Relaxed structures: PtAl

One point defect at a time was put into PtAl: Al vacancy; Pt vacancy; Al-on-Pt antisite. The perfect cell has 32 atoms. Its lattice was held, and the atoms relaxed.

A neutral Al vacancy in PtAl (Pm-3m), 32-atom cell, relaxed in PBEsol (VASP):
{"group": "Fm-3m", "cell": {"a": 12.242}, "sites": [["Al", "4b", 0, 0, 0.5], ["Al", "8c", 0.25, 0.25, 0.25], ["Al", "24d", 0, 0.25, 0.25], ["Al", "24e", 0, 0, 0.2413], ["Pt", "32f", 0.1227, 0.1227, 0.3773], ["Pt", "32f", 0.129, 0.129, 0.129]]}

A neutral Pt vacancy in PtAl (Pm-3m), 32-atom cell, relaxed in PBEsol (VASP):
{"group": "Fm-3m", "cell": {"a": 12.242}, "sites": [["Al", "32f", 0.1218, 0.1218, 0.1218], ["Al", "32f", 0.1255, 0.1255, 0.3745], ["Pt", "4b", 0, 0, 0.5], ["Pt", "8c", 0.25, 0.25, 0.25], ["Pt", "24d", 0, 0.25, 0.25], ["Pt", "24e", 0, 0, 0.2462]]}

A neutral Al-on-Pt antisite in PtAl (Pm-3m), 32-atom cell, relaxed in PBEsol (VASP):
{"group": "Fm-3m", "cell": {"a": 12.242}, "sites": [["Al", "4a", 0, 0, 0], ["Al", "32f", 0.123, 0.123, 0.377], ["Al", "32f", 0.1292, 0.1292, 0.1292], ["Pt", "4b", 0, 0, 0.5], ["Pt", "8c", 0.25, 0.25, 0.25], ["Pt", "24d", 0, 0.25, 0.25], ["Pt", "24e", 0, 0, 0.2349]]}
